Monoclinic Ba3MgCrO6 from first principles

The starting structure is that of Sr3MgRhO6 (R-3c), with Rh replaced by Cr, and Sr replaced by Ba.

Method
VASP relaxed the atoms and the lattice in PBE+U, with PBE PAW potentials (O, Mg, Cr_pv, Ba_sv_GW), a 520 eV cutoff, Gaussian smearing of 0.05 eV, U = 3.7 eV on Cr d and 3×3×3 k-points along the computed cell's own vectors. r2SCAN was run once at that geometry, with no U, from the same starting spins. Its potential for Cr has the 3p shell in the core. The spins are collinear and spin–orbit coupling is left out, so no moment has an orbital part. An atom's moment is the part within a sphere round it, so the atoms' moments needn't add up to the cell's. In a test, such moments on V to Ni lay typically 0.2 to 0.4 μB from measured ordered moments. In a test, a search of spin orders like the one below ended with antiparallel spins for three in four known antiferromagnets, and with parallel ones for seven in eight ferromagnets.

Computing times, on virtual CPUs of a shared server
Method | k-points | Work | Runs | Total CPU time
PBE+U (VASP) | 3×3×3 | 1 cell of 22 atoms, relaxed | 17 | 10 h
r2SCAN (VASP) | 3×3×3 | 1 cell of 22 atoms, fixed geometry | 1 | 68 min
A total includes any relaxation, mostly from another method's geometry, and further runs for band edges, spin states, other properties or references, whose cells and meshes can differ.

The PBE+U formation energy is against the pure elements, each relaxed by the same method but with no U on Cr. It includes the fitted corrections of Wang et al. (2021) that the Materials Project uses: −0.687 eV for each O and −1.999 eV for each Cr. In a test on known compounds, such values lay typically 0.05 eV per atom from measured enthalpies, and over 0.18 in one case of ten. It doesn't show whether the crystal is stable against other compounds.

Structure
The crystal is monoclinic, C2/c (No. 15), with a = 9.390 Å, b = 10.225 Å, c = 7.072 Å, β = 96.0°. These and the sites are of the conventional cell, and the computed one has 22 atoms.

Element | Site | Position | Spin moment in PBE+U (μB) | Spin moment in r2SCAN (μB)
O | 8f | 0.1290, 0.3991, 0.4111 | −0.03 | −0.03
O | 8f | 0.0726, 0.1601, 0.5371 | −0.03 | −0.03
O | 8f | 0.2154, 0.1858, 0.2260 | −0.01 | 0.01
Mg | 4e | 0, 0.2470, 1/4 | 0.00 | 0.00
Cr | 4d | 1/4, 3/4, 0 | 2.09 | 2.02
Ba | 8f | 0.3181, 0.4294, 0.1102 | 0.00 | 0.00
Ba | 4e | 0, 0.6107, 1/4 | 0.00 | 0.00

Results
Property | Method and value
Net spin moment of the 22-atom cell | PBE+U gives 4.00 μB, r2SCAN gives 4.00 μB
Formation energy | PBE+U gives −2.797 eV/atom
Volume | PBE+U gives 15.35 Å³ per atom

In PBE+U the state given has parallel spins, and a gap at the computed k-points. Its spins started with sizes of 4 μB on Cr. The crystal was first relaxed from a start with parallel spins, and one other pattern of signs was then tried at that geometry. The first state was taken further. The other had antiparallel spins that cancel, and lay 65 meV per atom of Cr above it. An order that wasn't tried may lie lower. While the symmetry was kept, the lowest of these states had partly filled d levels and no gap. So it was relaxed again with no symmetry, which lets the d orbitals fill otherwise. That lowered it by 31 meV per atom, and gave the structure and values here. The orders weren't compared again. Any distortions of under 0.02 Å were then averaged out. The crystal started in the space group R-3c and ended in C2/c. That change may belong to this one state at 0 K, and need not be seen in a sample.